Relaxed structures: InAlSb2

The Al and In atoms of InAlSb2 were arranged in different patterns on the sites that they share. All patterns used one cell of 12 atoms with 6 of these sites, and the atoms and the lattice relaxed.

InAlSb2 (P3m1), P3m1 order with 33% unlike pairs, relaxed in PBEsol (VASP):
{"group": "P3m1", "cell": {"a": 4.486, "c": 21.958}, "sites": [["Al", "1a", 0, 0, 0.502], ["Al", "1a", 0, 0, 0.9949], ["Al", "1c", "2/3", "1/3", 0.8353], ["In", "1b", "1/3", "2/3", 0.1623], ["In", "1b", "1/3", "2/3", 0.6696], ["In", "1c", "2/3", "1/3", 0.3363], ["Sb", "1a", 0, 0, 0.1161], ["Sb", "1a", 0, 0, 0.6233], ["Sb", "1b", "1/3", "2/3", 0.2901], ["Sb", "1b", "1/3", "2/3", 0.798], ["Sb", "1c", "2/3", "1/3", 0.4649], ["Sb", "1c", "2/3", "1/3", 0.9573]]}

InAlSb2 (P3m1), P3m1 order with 17% unlike pairs, relaxed in PBEsol (VASP):
{"group": "P3m1", "cell": {"a": 4.485, "c": 21.972}, "sites": [["Al", "1a", 0, 0, 0.9948], ["Al", "1b", "1/3", "2/3", 0.1541], ["Al", "1c", "2/3", "1/3", 0.8351], ["In", "1a", 0, 0, 0.4952], ["In", "1b", "1/3", "2/3", 0.6693], ["In", "1c", "2/3", "1/3", 0.3215], ["Sb", "1a", 0, 0, 0.1166], ["Sb", "1a", 0, 0, 0.6231], ["Sb", "1b", "1/3", "2/3", 0.2752], ["Sb", "1b", "1/3", "2/3", 0.7978], ["Sb", "1c", "2/3", "1/3", 0.4492], ["Sb", "1c", "2/3", "1/3", 0.957]]}
